In8B2AsPSb8 (C222)

In8B2AsPSb8 was modelled from In4AlPSb4 (I-4m2; itself made from InSb by substitution) by replacing 50% of the P by As in an ordered pattern, then replacing Al by B.

Structure relaxed by r2SCAN in the program VASP. Relaxed separately: PBEsol (VASP) and the machine-learned potential MACE-MPA-0.

Computing times, on virtual CPUs of a shared Intel Xeon server
Method | k-points | One run
r2SCAN (VASP) | 5×5×5 | not given
r2SCAN (GPAW) | 5×5×5 | 2.4 h on 8 CPUs
PBEsol (VASP) | 5×5×5 | not given
HSE06 (VASP) | 3×3×3 | not given
MACE-MPA-0 | n/a | under 1 s on 1 CPU
One run is the wall time to compute the 20-atom cell from scratch, at fixed geometry with those k-points, plus any analysis of its bands, orbitals and charges, which differs between methods.

The formation energy's elemental references include orthorhombic P. The density of states is a broadened average over interpolated bands, and can be 20% or more from the value at the Fermi level itself.

The crystal is orthorhombic (C222). Its primitive cell in POSCAR format:
In8B2AsPSb8
1.0
4.338 4.338 0
4.3383 -4.3383 0
-2.169 -2.169 -15.8488
B As P In Sb
2 1 1 8 8
Direct
0.5 0.9993 0
0 0.5007 0
0 0.25 0.5
0.5 0.75 0.5
0.7914 0.5054 0.5933
0.3019 0.9946 0.5933
0.9079 0.0017 0.8133
0.4054 0.4983 0.8133
0.5946 0.4983 0.1867
0.0921 0.0017 0.1867
0.6981 0.9946 0.4067
0.2086 0.5054 0.4067
0.2126 0.25 0.9253
0.712 0.75 0.9241
0.7874 0.25 0.0747
0.288 0.75 0.0759
0.3982 0.25 0.2964
0.8981 0.75 0.2962
0.6018 0.25 0.7036
0.1019 0.75 0.7038

At 0 K, MACE-MPA-0 finds no imaginary vibration in a supercell of 80 atoms.

Property | Method and value
Formation energy (eV/atom) | r2SCAN gives 0.004, PBEsol gives 0.139, MACE-MPA-0 gives 0.072
Volume per atom (Å³) | r2SCAN gives 29.83, PBEsol gives 29.28, MACE-MPA-0 gives 30.54
Bulk modulus (GPa) | MACE-MPA-0 gives 49
Density of states within 0.4 eV of E_F (states/eV per atom) | r2SCAN gives 0.10, PBEsol gives 0.14

It has no band gap in r2SCAN.